Relaxed structures: Ti2MoNi

In Ti2MoNi, every Ti atom was replaced by Nb or W. Each began in the structure of Ti2MoNi, and the atoms and the lattice relaxed within its symmetry.

Ti2MoNi (Fm-3m), relaxed in r2SCAN (VASP):
{"group": "Fm-3m", "cell": {"a": 6.131}, "sites": [["Mo", "4a", 0, 0, 0], ["Ni", "4b", 0, 0, 0.5], ["Ti", "8c", 0.25, 0.25, 0.25]]}

Ti2MoNi (Fm-3m), relaxed in BEEF-vdW (VASP):
{"group": "Fm-3m", "cell": {"a": 6.168}, "sites": [["Mo", "4a", 0, 0, 0], ["Ni", "4b", 0, 0, 0.5], ["Ti", "8c", 0.25, 0.25, 0.25]]}

Nb2MoNi (Fm-3m), relaxed in r2SCAN (VASP):
{"group": "Fm-3m", "cell": {"a": 6.3}, "sites": [["Mo", "4a", 0, 0, 0], ["Nb", "8c", 0.25, 0.25, 0.25], ["Ni", "4b", 0, 0, 0.5]]}

Nb2MoNi (Fm-3m), relaxed in BEEF-vdW (VASP):
{"group": "Fm-3m", "cell": {"a": 6.34}, "sites": [["Mo", "4a", 0, 0, 0], ["Nb", "8c", 0.25, 0.25, 0.25], ["Ni", "4b", 0, 0, 0.5]]}

W2MoNi (Fm-3m), unstable to distortion according to a learned potential, relaxed in PBEsol (Quantum ESPRESSO):
{"group": "Fm-3m", "cell": {"a": 6.13}, "sites": [["Mo", "4a", 0, 0, 0], ["Ni", "4b", 0, 0, 0.5], ["W", "8c", 0.25, 0.25, 0.25]]}

W2MoNi (Fm-3m), unstable to distortion according to a learned potential, relaxed in BEEF-vdW (VASP):
{"group": "Fm-3m", "cell": {"a": 6.206}, "sites": [["Mo", "4a", 0, 0, 0], ["Ni", "4b", 0, 0, 0.5], ["W", "8c", 0.25, 0.25, 0.25]]}

W2MoNi (Fm-3m), held on the lattice of Ti2MoNi, spin-polarized, relaxed in r2SCAN (VASP):
{"group": "Fm-3m", "cell": {"a": 6.132}, "sites": [["Mo", "4a", 0, 0, 0], ["Ni", "4b", 0, 0, 0.5], ["W", "8c", 0.25, 0.25, 0.25]]}

W2MoNi (Fm-3m), held on the lattice of Ti2MoNi, spin-polarized, relaxed in PBEsol (Quantum ESPRESSO):
{"group": "Fm-3m", "cell": {"a": 6.083}, "sites": [["Mo", "4a", 0, 0, 0], ["Ni", "4b", 0, 0, 0.5], ["W", "8c", 0.25, 0.25, 0.25]]}

W2MoNi (Fm-3m), held on the lattice of Ti2MoNi, spin-polarized, relaxed in BEEF-vdW (VASP):
{"group": "Fm-3m", "cell": {"a": 6.168}, "sites": [["Mo", "4a", 0, 0, 0], ["Ni", "4b", 0, 0, 0.5], ["W", "8c", 0.25, 0.25, 0.25]]}
